Relaxed structures: Sr2SbTaO6

The crystal structure of Sr2SbTaO6 at 6 GPa was changed from R-3 to C2/m or Fm-3m. The composition was held, and the atoms and the lattice relaxed at 6 GPa within each structure's symmetry.

Sr2SbTaO6 (R-3), at 6 GPa, relaxed in LAK (VASP):
{"group": "R-3", "cell": {"a": 5.928, "c": 13.894}, "sites": [["O", "18f", 0.0298, 0.5983, 0.2488], ["Sb", "3a", 0, 0, 0], ["Sr", "6c", 0, 0, 0.2541], ["Ta", "3b", 0, 0, 0.5]]}

Sr2SbTaO6 (C2/m), at 6 GPa, relaxed in r2SCAN (VASP):
{"group": "C2/m", "cell": {"a": 9.94, "b": 5.747, "c": 5.889, "beta": 124.81}, "sites": [["O", "4i", 0.2316, 0.5, 0.3288], ["O", "8j", 0.056, 0.2592, 0.826], ["Sb", "2c", 0, 0, 0.5], ["Sr", "4i", 0.2475, 0, 0.2353], ["Ta", "2b", 0, 0.5, 0]]}

Sr2SbTaO6 (C2/m), at 6 GPa, relaxed in PBEsol (VASP):
{"group": "C2/m", "cell": {"a": 9.886, "b": 5.722, "c": 5.866, "beta": 124.69}, "sites": [["O", "4i", 0.2313, 0.5, 0.3321], ["O", "8j", 0.0585, 0.2588, 0.8284], ["Sb", "2c", 0, 0, 0.5], ["Sr", "4i", 0.2474, 0, 0.2337], ["Ta", "2b", 0, 0.5, 0]]}

Sr2SbTaO6 (Fm-3m), at 6 GPa, relaxed in r2SCAN (VASP):
{"group": "Fm-3m", "cell": {"a": 8.3}, "sites": [["O", "24e", 0, 0, 0.2636], ["Sb", "4a", 0, 0, 0], ["Sr", "8c", 0.25, 0.25, 0.25], ["Ta", "4b", 0, 0, 0.5]]}

Sr2SbTaO6 (Fm-3m), at 6 GPa, relaxed in PBEsol (VASP):
{"group": "Fm-3m", "cell": {"a": 8.279}, "sites": [["O", "24e", 0, 0, 0.2635], ["Sb", "4a", 0, 0, 0], ["Sr", "8c", 0.25, 0.25, 0.25], ["Ta", "4b", 0, 0, 0.5]]}

Sr2SbTaO6 (Fm-3m), at 6 GPa, relaxed in LAK (VASP):
{"group": "Fm-3m", "cell": {"a": 8.347}, "sites": [["O", "24e", 0, 0, 0.2638], ["Sb", "4a", 0, 0, 0], ["Sr", "8c", 0.25, 0.25, 0.25], ["Ta", "4b", 0, 0, 0.5]]}
